Relaxed structures: Ba3Er2O5Cl2

One point defect at a time was put into Ba3Er2O5Cl2: O vacancy (6-fold site); Cl vacancy. The perfect cell has 24 atoms. Its lattice was held, and the atoms relaxed.

A neutral O vacancy (6-fold site) in Ba3Er2O5Cl2 (I4/mmm), 24-atom cell, spin-polarized, relaxed in PBEsol:
{"group": "Cmmm", "cell": {"a": 6.155, "b": 24.664, "c": 6.155}, "sites": [["Ba", "2a", 0, 0, 0], ["Ba", "2c", 0, 0.5, 0.5], ["Ba", "4i", 0, 0.1602, 0], ["Ba", "4j", 0, 0.3395, 0.5], ["Cl", "4i", 0, 0.295, 0], ["Cl", "4j", 0, 0.2033, 0.5], ["Er", "4i", 0, 0.4155, 0], ["Er", "4j", 0, 0.0834, 0.5], ["O", "2b", 0, 0.5, 0], ["O", "16r", 0.2476, 0.0946, 0.2512]]}
